Monoclinic HfSe2O6 from first principles

HfSe2O6 was derived from TiSe2O6 (P21/c) by replacing Ti by Hf.

How was it computed?
The geometry is from PBE (420 eV cutoff) under symmetry constraints. Single-point runs followed with the hybrid PBE0+D3(BJ)-ATM and r2SCAN. Values from the machine-learned potential SevenNet-l3i5 follow a separate relaxation.

Computing times, on virtual CPUs of a shared Intel Xeon (Granite Rapids) server
Method | k-points | One run
PBE | 5×3×4 | 2.2 min on 1 CPU
r2SCAN | 5×3×4 | 1.7 min on 1 CPU
PBE0+D3(BJ)-ATM | 3×2×2 | 5.2 min on 2 CPUs
SevenNet-l3i5 | n/a | under 1 s on 1 CPU
One run is the wall time to compute the 18-atom cell from scratch, at fixed geometry with those k-points, plus any analysis of its bands, orbitals and charges, which differs between methods.

What does the calculation predict?
Band gap (eV): PBE gives 4.23, PBE0+D3(BJ)-ATM gives 6.48, r2SCAN gives 4.68
Formation energy (eV/atom): PBE gives −1.683, SevenNet-l3i5 gives −1.720
Volume per atom (Å³): PBE gives 16.90, SevenNet-l3i5 gives 16.82
Bulk modulus (GPa): PBE gives 28, SevenNet-l3i5 gives 32
Harmonic-mean electron mass (m_e): r2SCAN gives 0.968
Shear modulus (GPa): PBE gives 18, SevenNet-l3i5 gives 18
Debye temperature from elasticity (K): PBE gives 253, SevenNet-l3i5 gives 249
Highest TO phonon at Γ (cm⁻¹): PBE gives 889, SevenNet-l3i5 gives 901

In PBE the gap is nearly direct; the valence edge is mainly O p; the conduction edge is mainly Hf d and Se p.

What is known of its stability?
At 0 K, PBE finds no imaginary vibration at the zone centre.

Where are the atoms?
Monoclinic, P21/c (No. 14), with a = 5.101 Å, b = 8.846 Å, c = 7.312 Å, β = 112.8°
O 4e (0.145, 0.357, 0.390), 4e (0.600, 0.445, 0.257), 4e (0.745, 0.173, 0.173)
Hf 2b (1/2, 0, 0)
Se 4e (0.159, 0.860, 0.322)

Hf has 6 O at 2.07 to 2.10 Å; Se has 3 O at 1.71 to 1.72 Å.